Relaxed structures: Ta2TiCN2

The amount of B in Ta2TiCN2 was varied, by putting it in place of one C atom in cells of 36 and 24 atoms. In each cell the atoms and the lattice relaxed.

B substituting for C in Ta2TiCN2 (Pm), 16.7% B, relaxed in r2SCAN:
36
Lattice="5.0785 5.8103 0.005 2.534 -5.8097 -4.6249 -2.5441 5.8105 -4.6313" pbc="T T T"
Ta 2.548 4.353 -7.705
Ta 2.544 1.455 -7.644
N 4.109 2.916 -7.407
N 4.098 5.816 -7.391
N 1.541 2.903 -6.459
N 1.521 5.811 -6.513
N 1.547 -2.916 -6.448
N 1.544 -0.004 -6.419
Ti 5.082 1.458 -6.155
Ti -0.009 4.336 -6.229
Ti -0.017 1.445 -6.146
Ti 5.068 4.364 -6.138
Ta 2.5 -2.917 -4.631
C 4.564 -2.895 -4.616
Ta 2.52 -0.002 -4.633
C 4.646 -0.002 -4.62
Ta 7.471 0.004 -4.629
C -0.547 2.901 -4.623
Ta 2.465 2.907 -4.633
C 4.538 2.898 -4.619
B -0.388 5.815 -4.65
Ta 2.358 5.809 -4.635
C 4.479 5.813 -4.623
Ta 2.469 8.732 -4.633
Ta -0.012 1.449 -3.104
Ta 5.087 1.461 -3.08
Ta 5.072 4.364 -3.103
Ta 0.002 4.346 -3.026
N 1.562 -2.906 -2.802
N 1.551 -0.002 -2.843
N 1.561 2.897 -2.793
N 1.549 5.807 -2.735
N 4.09 5.814 -1.853
N 4.102 2.919 -1.84
Ti 2.545 1.472 -1.605
Ti 2.554 4.357 -1.534

B substituting for C in Ta2TiCN2 (Pm), 16.7% B, relaxed in PBEsol:
36
Lattice="5.0397 5.7795 0.0058 2.5137 -5.7788 -4.5997 -2.525 5.7793 -4.6065" pbc="T T T"
Ta 2.523 4.331 -7.659
Ta 2.52 1.451 -7.596
N 4.074 2.9 -7.353
N 4.067 5.783 -7.346
N 1.497 5.78 -6.478
N 1.523 -2.901 -6.415
N 1.521 -0.003 -6.39
N 1.515 2.889 -6.428
Ti -0.014 4.31 -6.203
Ti -0.023 1.439 -6.12
Ti 5.04 1.448 -6.124
Ti 5.024 4.34 -6.11
Ta 2.479 -2.903 -4.605
C 4.549 -2.885 -4.596
Ta 2.497 -0.002 -4.606
C 4.617 -0.004 -4.6
Ta 7.432 0.002 -4.603
C -0.531 2.893 -4.603
Ta 2.44 2.898 -4.607
C 4.517 2.881 -4.599
B -0.348 5.784 -4.631
Ta 2.345 5.78 -4.608
C 4.462 5.783 -4.603
Ta 2.44 8.678 -4.606
Ta -0.018 1.443 -3.083
Ta 5.045 1.451 -3.06
Ta 5.029 4.34 -3.081
Ta -0.003 4.322 -3.003
N 1.548 -2.892 -2.779
N 1.538 0 -2.814
N 1.545 2.884 -2.768
N 1.536 5.776 -2.712
N 4.058 2.903 -1.835
N 4.051 5.781 -1.842
Ti 2.522 1.468 -1.603
Ti 2.531 4.334 -1.53

B substituting for C in Ta2TiCN2 (Pm), 25% B, relaxed in r2SCAN:
24
Lattice="0 5.7895 0 5.0795 -2.8947 0.0061 -0.0114 0 -9.3135" pbc="T T T"
C 2.157 2.895 -9.306
Ta 2.548 -1.442 -7.694
Ta 2.548 1.442 -7.694
N 4.116 0 -7.469
N 4.093 2.895 -7.393
N 1.562 0 -6.466
N 1.538 2.895 -6.493
Ti 0.002 1.444 -6.188
Ti 0.002 4.346 -6.188
Ta 2.488 0 -4.657
Ta 2.465 2.895 -4.66
C 4.554 2.895 -4.65
C 4.579 0 -4.647
Ta 0.004 1.447 -3.116
Ta 0.004 4.343 -3.116
N 1.572 0 -2.838
N 1.553 2.895 -2.813
N 4.067 2.895 -1.912
N 4.106 0 -1.835
Ti 2.546 -1.446 -1.609
Ti 2.546 1.446 -1.609
B 1.911 0 -0.002
Ta 0.002 2.895 -0.017
Ta 4.786 2.895 -0.009

B substituting for C in Ta2TiCN2 (Pm), 25% B, relaxed in PBEsol:
24
Lattice="0 5.7843 0 5.0172 -2.8922 0.007 -0.0131 0 -9.2572" pbc="T T T"
C 2.048 2.892 -9.252
Ta 2.504 1.451 -7.649
Ta 2.504 4.333 -7.649
N 4.05 0 -7.383
N 4.048 2.892 -7.375
N 1.502 2.892 -6.462
N 1.518 0 -6.442
Ti 5.008 -1.448 -6.155
Ti 5.008 1.448 -6.155
Ta 2.444 0 -4.63
C 4.538 0 -4.623
Ta 2.419 2.892 -4.632
C 4.507 2.892 -4.624
Ta 5.01 -1.447 -3.081
Ta 5.01 1.447 -3.081
N 1.539 0 -2.807
N 1.531 2.892 -2.782
N 4.023 2.892 -1.866
N 4.026 0 -1.848
Ti 2.503 1.462 -1.599
Ti 2.503 4.323 -1.599
B 2.092 0 -0.019
Ta 4.948 0 -0.001
Ta 4.849 2.892 -0.005
